Relaxed structures: Ge2SiC3

In Ge2SiC3, one Ge atom in 12 (3-fold site) was replaced by In or Sb. All runs used one cell of 36 atoms, in which the atoms and the lattice relaxed.

Ge2SiC3 (Cm), relaxed in r2SCAN (VASP):
{"group": "Cm", "cell": {"a": 10.516, "b": 3.183, "c": 4.636, "beta": 115.49}, "sites": [["C", "2a", 0.0007, 0.5, 0.3147], ["C", "2a", 0.1513, 0.5, 0.6094], ["C", "2a", 0.3529, 0, 0.3389], ["Ge", "2a", 0.1837, 0, 0.9005], ["Ge", "2a", 0.4952, 0.5, 0.0534], ["Si", "2a", 0.3162, 0.5, 0.5331]]}

In substituting for Ge (3-fold site) in Ge2SiC3 (Cm), 1 in 12, relaxed in r2SCAN (VASP):
36
Lattice="3.3092 -4.7686 4.1975 -3.3092 -4.7686 -4.1975 3.9409 0 -8.5266" pbc="T T T"
Si 1.676 -4.772 -10.723
Ge -1.173 -4.795 -8.705
Ge 1.804 -6.361 -8.077
Ge 1.804 -3.179 -8.079
C 1.584 -7.948 -6.816
C 1.578 -4.764 -6.843
C 1.578 -1.595 -6.843
Si 4.948 -3.179 -6.563
Si 4.985 -6.355 -6.525
Si -0.331 -4.767 -6.533
C 4.198 -7.948 -5.705
C 4.185 -4.77 -5.738
C 4.185 -1.588 -5.738
C 2.597 -7.948 -5.602
C 2.599 -4.764 -5.636
C 2.599 -1.594 -5.636
Ge 2.136 -6.332 -4.508
Ge 2.171 -3.179 -4.515
Ge -3.141 -4.732 -4.386
Ge 5.113 -4.766 -3.879
In -0.203 -3.179 -3.857
Ge -0.154 -6.354 -3.811
C -0.429 -7.948 -2.581
C -0.402 -4.874 -2.453
C -0.402 -1.484 -2.453
Si 2.978 -6.359 -2.335
Si 2.994 -3.179 -2.312
C 2.141 -7.948 -1.657
C 2.213 -4.783 -1.451
C 2.213 -1.575 -1.451
C 0.593 -7.948 -1.426
C 0.625 -4.798 -1.315
C 0.625 -1.56 -1.315
Ge 0.168 -6.395 -0.188
Ge 0.151 -3.179 -0.209
Ge 3.155 -4.773 0.387

In substituting for Ge (3-fold site) in Ge2SiC3 (Cm), 1 in 12, relaxed in PBE (VASP):
36
Lattice="3.3174 -4.7967 4.2258 -3.3174 -4.7967 -4.2258 3.9694 0 -8.5989" pbc="T T T"
Si 1.702 -4.8 -10.803
Ge -1.16 -4.824 -8.774
Ge 1.812 -6.399 -8.142
Ge 1.812 -3.198 -8.144
C 1.607 -7.995 -6.859
C 1.6 -4.792 -6.887
C 1.6 -1.604 -6.887
Si 5.02 -6.393 -6.577
Si -0.318 -4.796 -6.577
Si 4.98 -3.198 -6.616
C 4.213 -7.995 -5.759
C 4.199 -4.798 -5.795
C 4.199 -1.597 -5.795
C 2.621 -7.995 -5.659
C 2.622 -4.792 -5.693
C 2.622 -1.604 -5.693
Ge 2.19 -3.198 -4.557
Ge 2.157 -6.369 -4.548
Ge -3.144 -4.759 -4.418
Ge 5.129 -4.794 -3.916
In -0.209 -3.198 -3.888
Ge -0.158 -6.39 -3.84
C -0.423 -7.995 -2.592
C -0.393 -4.9 -2.464
C -0.393 -1.496 -2.464
Si 2.999 -6.397 -2.351
Si 3.015 -3.198 -2.328
C 2.143 -7.995 -1.679
C 2.215 -4.812 -1.469
C 2.215 -1.584 -1.469
C 0.601 -7.995 -1.449
C 0.636 -4.827 -1.334
C 0.636 -1.569 -1.334
Ge 0.174 -6.433 -0.192
Ge 0.156 -3.198 -0.214
Ge 3.16 -4.802 0.386

Sb substituting for Ge (3-fold site) in Ge2SiC3 (Cm), 1 in 12, relaxed in r2SCAN (VASP):
36
Lattice="3.3045 -4.7952 4.2229 -3.3045 -4.7952 -4.2229 3.8888 0 -8.542" pbc="T T T"
Si 1.598 -4.808 -10.755
Ge -1.203 -4.809 -8.744
Ge 1.773 -6.401 -8.091
Ge 1.764 -3.197 -8.101
C 1.55 -4.791 -6.868
C 1.55 -1.603 -6.868
C 1.545 -7.992 -6.843
Si -0.342 -4.819 -6.58
Si 4.891 -3.197 -6.566
Si 4.903 -6.381 -6.532
C 4.154 -7.992 -5.723
C 4.143 -4.788 -5.733
C 4.143 -1.605 -5.733
C 2.549 -7.992 -5.615
C 2.541 -4.792 -5.637
C 2.541 -1.601 -5.637
Ge 2.102 -6.38 -4.521
Ge 2.17 -3.197 -4.512
Ge -3.119 -4.759 -4.429
Ge 5.078 -4.788 -3.868
Ge -0.172 -6.414 -3.813
Sb -0.282 -3.197 -3.837
C -0.432 -7.992 -2.601
C -0.389 -4.9 -2.468
C -0.389 -1.494 -2.468
Si 2.962 -6.37 -2.357
Si 2.963 -3.197 -2.278
C 2.151 -7.992 -1.703
C 0.593 -7.992 -1.425
C 2.209 -4.809 -1.448
C 2.209 -1.584 -1.448
C 0.621 -4.817 -1.295
C 0.621 -1.577 -1.295
Ge 0.185 -6.43 -0.206
Ge 0.159 -3.197 -0.206
Ge 3.133 -4.775 0.409

Sb substituting for Ge (3-fold site) in Ge2SiC3 (Cm), 1 in 12, relaxed in PBE (VASP):
36
Lattice="3.3113 -4.8235 4.2509 -3.3113 -4.8235 -4.2509 3.9158 0 -8.6135" pbc="T T T"
Si 1.623 -4.836 -10.834
Ge -1.19 -4.838 -8.813
Ge 1.781 -6.439 -8.154
Ge 1.772 -3.216 -8.165
C 1.566 -8.039 -6.885
C 1.572 -4.819 -6.911
C 1.572 -1.612 -6.911
Si 4.934 -6.419 -6.583
Si -0.331 -4.848 -6.623
Si 4.922 -3.216 -6.619
C 4.166 -8.039 -5.777
C 4.156 -4.817 -5.79
C 4.156 -1.615 -5.79
C 2.571 -8.039 -5.671
C 2.564 -4.821 -5.695
C 2.564 -1.61 -5.695
Ge 2.121 -6.417 -4.562
Ge 2.197 -3.216 -4.552
Ge -3.119 -4.785 -4.463
Ge 5.092 -4.816 -3.903
Sb -0.282 -3.216 -3.87
Ge -0.178 -6.45 -3.841
C -0.426 -8.039 -2.611
C -0.382 -4.928 -2.475
C -0.382 -1.503 -2.475
Si 2.981 -6.407 -2.372
Si 2.981 -3.216 -2.292
C 2.153 -8.039 -1.725
C 2.208 -4.838 -1.466
C 2.208 -1.593 -1.466
C 0.604 -8.039 -1.449
C 0.63 -4.845 -1.316
C 0.63 -1.587 -1.316
Ge 0.192 -6.47 -0.212
Ge 0.165 -3.216 -0.212
Ge 3.134 -4.805 0.409
